Relaxed structures: La3Pt2NiZnSn2

Films of La3Pt2NiZnSn2 with (010) faces were cut to different thicknesses. Each has the bulk's composition, and bare surfaces. Indices refer to the conventional cell of the ordered crystal (Amm2). On the hexagonal axes of the simpler crystal in which Zn and Sn aren't told apart, (010) is of the type {10-10}. The in-plane lattice was held at the bulk's, and all atoms relaxed.

La3Pt2NiZnSn2 (Amm2), relaxed in PBEsol:
{"group": "Amm2", "cell": {"a": 4.119, "b": 12.876, "c": 7.411}, "sites": [["La", "2a", 0, 0, 0.0028], ["La", "4d", 0, 0.2038, 0.3697], ["Ni", "2a", 0, 0, 0.5814], ["Pt", "4e", 0.5, 0.1646, 0.0801], ["Sn", "4e", 0.5, 0.117, 0.6921], ["Zn", "2b", 0.5, 0, 0.3426]]}

La3Pt2NiZnSn2 (Amm2), relaxed in r2SCAN+rVV10:
{"group": "Amm2", "cell": {"a": 4.128, "b": 12.996, "c": 7.482}, "sites": [["La", "2a", 0, 0, 0.0043], ["La", "4d", 0, 0.2041, 0.369], ["Ni", "2a", 0, 0, 0.581], ["Pt", "4e", 0.5, 0.1646, 0.0796], ["Sn", "4e", 0.5, 0.116, 0.6912], ["Zn", "2b", 0.5, 0, 0.3459]]}

The (010) surface of La3Pt2NiZnSn2 (Amm2), 6.5 Å film, relaxed in r2SCAN:
9
Lattice="4.1394 0 0 0 7.5292 0 0 0 18.2495" pbc="T T F"
La 0 0.979 6.671
Pt 2.07 3.046 7.229
Sn 2.07 6.077 7.579
Zn 2.07 1.132 9.125
La 0 3.895 9.125
Ni 0 7.063 9.125
Sn 2.07 6.077 10.67
Pt 2.07 3.046 11.02
La 0 0.979 11.578

The (010) surface of La3Pt2NiZnSn2 (Amm2), 6.5 Å film, relaxed in PBEsol:
9
Lattice="4.1191 0 0 0 7.4113 0 0 0 18.2495" pbc="T T F"
La 0 0.979 6.693
Pt 2.06 3.02 7.237
Sn 2.06 5.965 7.587
Zn 2.06 1.119 9.125
La 0 3.797 9.125
Ni 0 6.946 9.125
Sn 2.06 5.965 10.662
Pt 2.06 3.02 11.012
La 0 0.979 11.557

The (010) surface of La3Pt2NiZnSn2 (Amm2), 6.5 Å film, relaxed in r2SCAN+rVV10:
9
Lattice="4.1294 0 0 0 7.4802 0 0 0 18.2495" pbc="T T F"
La 0 0.977 6.669
Pt 2.065 3.036 7.235
Sn 2.065 6.033 7.583
Zn 2.065 1.123 9.125
La 0 3.858 9.125
Ni 0 7.012 9.125
Sn 2.065 6.033 10.667
Pt 2.065 3.036 11.015
La 0 0.977 11.581

The (010) surface of La3Pt2NiZnSn2 (Amm2), 12.9 Å film, relaxed in r2SCAN:
18
Lattice="4.1394 0 0 0 7.5292 0 0 0 24.7033" pbc="T T F"
La 0 0.937 6.652
Pt 2.07 3.004 7.178
Sn 2.07 6.044 7.482
La 0 3.829 9.065
Ni 0 7 9.101
Zn 2.07 1.154 9.164
Sn 2.07 6.126 10.561
Pt 2.07 3.19 11.213
La 0 1.011 11.786
La 0 4.776 12.917
Pt 2.07 6.955 13.49
Sn 2.07 2.361 14.142
Zn 2.07 4.919 15.539
La 0 0.065 15.638
Ni 0 3.235 15.602
Sn 2.07 2.28 17.222
Pt 2.07 6.769 17.525
La 0 4.702 18.052

The (010) surface of La3Pt2NiZnSn2 (Amm2), 12.9 Å film, relaxed in PBEsol:
18
Lattice="4.1191 0 0 0 7.4113 0 0 0 24.7033" pbc="T T F"
La 0 0.949 6.723
Pt 2.06 2.987 7.253
Sn 2.06 5.939 7.522
La 0 3.759 9.125
Ni 0 6.879 9.141
Zn 2.06 1.145 9.206
Sn 2.06 6.016 10.602
Pt 2.06 3.135 11.245
La 0 0.98 11.786
La 0 4.686 12.917
Pt 2.06 6.84 13.458
Sn 2.06 2.31 14.102
Zn 2.06 4.851 15.497
La 0 0.054 15.579
Ni 0 3.174 15.562
Sn 2.06 2.233 17.182
Pt 2.06 6.692 17.45
La 0 4.655 17.98

The (010) surface of La3Pt2NiZnSn2 (Amm2), 12.9 Å film, relaxed in r2SCAN+rVV10:
18
Lattice="4.1294 0 0 0 7.4802 0 0 0 24.7033" pbc="T T F"
La 0 0.939 6.665
Pt 2.065 3 7.207
Sn 2.065 6.002 7.497
La 0 3.796 9.088
Ni 0 6.951 9.117
Zn 2.065 1.145 9.174
Sn 2.065 6.081 10.574
Pt 2.065 3.17 11.227
La 0 1 11.786
La 0 4.741 12.918
Pt 2.065 6.91 13.476
Sn 2.065 2.341 14.13
Zn 2.065 4.885 15.53
La 0 0.056 15.615
Ni 0 3.211 15.586
Sn 2.065 2.262 17.206
Pt 2.065 6.74 17.497
La 0 4.68 18.038

The (010) surface of La3Pt2NiZnSn2 (Amm2), 19.4 Å film, relaxed in r2SCAN:
27
Lattice="4.1394 0 0 0 7.5292 0 0 0 31.1571" pbc="T T F"
La 0 0.923 6.608
Pt 2.07 2.989 7.131
Sn 2.07 6.031 7.441
La 0 3.808 9.024
Zn 2.07 1.143 9.116
Ni 0 6.983 9.065
Sn 2.07 6.099 10.518
Pt 2.07 3.182 11.181
La 0 0.998 11.726
La 0 4.777 12.896
Pt 2.07 6.958 13.44
Sn 2.07 2.365 14.063
La 0 0.011 15.579
Ni 0 3.185 15.579
Zn 2.07 4.94 15.579
Sn 2.07 2.365 17.095
Pt 2.07 6.958 17.718
La 0 4.777 18.261
La 0 0.998 19.431
Pt 2.07 3.182 19.976
Sn 2.07 6.099 20.639
Zn 2.07 1.143 22.041
La 0 3.808 22.133
Ni 0 6.983 22.092
Sn 2.07 6.031 23.716
Pt 2.07 2.989 24.026
La 0 0.923 24.549

The (010) surface of La3Pt2NiZnSn2 (Amm2), 19.4 Å film, relaxed in PBEsol:
27
Lattice="4.1191 0 0 0 7.4113 0 0 0 31.1571" pbc="T T F"
La 0 0.938 6.731
Pt 2.06 2.975 7.253
Sn 2.06 5.93 7.529
La 0 3.741 9.132
Zn 2.06 1.138 9.211
Ni 0 6.867 9.154
Sn 2.06 5.993 10.608
Pt 2.06 3.128 11.258
La 0 0.971 11.779
La 0 4.691 12.942
Pt 2.06 6.839 13.47
Sn 2.06 2.312 14.069
La 0 0.016 15.579
Ni 0 3.125 15.579
Zn 2.06 4.888 15.579
Sn 2.06 2.312 17.089
Pt 2.06 6.839 17.688
La 0 4.691 18.215
La 0 0.971 19.378
Pt 2.06 3.128 19.899
Sn 2.06 5.993 20.549
Zn 2.06 1.138 21.946
La 0 3.741 22.026
Ni 0 6.867 22.003
Sn 2.06 5.93 23.628
Pt 2.06 2.975 23.904
La 0 0.938 24.427

The (010) surface of La3Pt2NiZnSn2 (Amm2), 19.4 Å film, relaxed in r2SCAN+rVV10:
27
Lattice="4.1294 0 0 0 7.4802 0 0 0 31.1571" pbc="T T F"
La 0 0.926 6.642
Pt 2.065 2.987 7.178
Sn 2.065 5.99 7.477
Zn 2.065 1.135 9.147
La 0 3.776 9.066
Ni 0 6.936 9.101
Sn 2.065 6.056 10.551
Pt 2.065 3.162 11.213
La 0 0.989 11.747
La 0 4.743 12.914
Pt 2.065 6.912 13.45
Sn 2.065 2.344 14.069
La 0 0.006 15.579
Ni 0 3.166 15.579
Zn 2.065 4.91 15.579
Sn 2.065 2.344 17.088
Pt 2.065 6.912 17.707
La 0 4.743 18.243
La 0 0.989 19.41
Pt 2.065 3.162 19.944
Sn 2.065 6.056 20.607
Zn 2.065 1.135 22.01
La 0 3.776 22.091
Ni 0 6.936 22.056
Sn 2.065 5.99 23.68
Pt 2.065 2.987 23.979
La 0 0.926 24.515
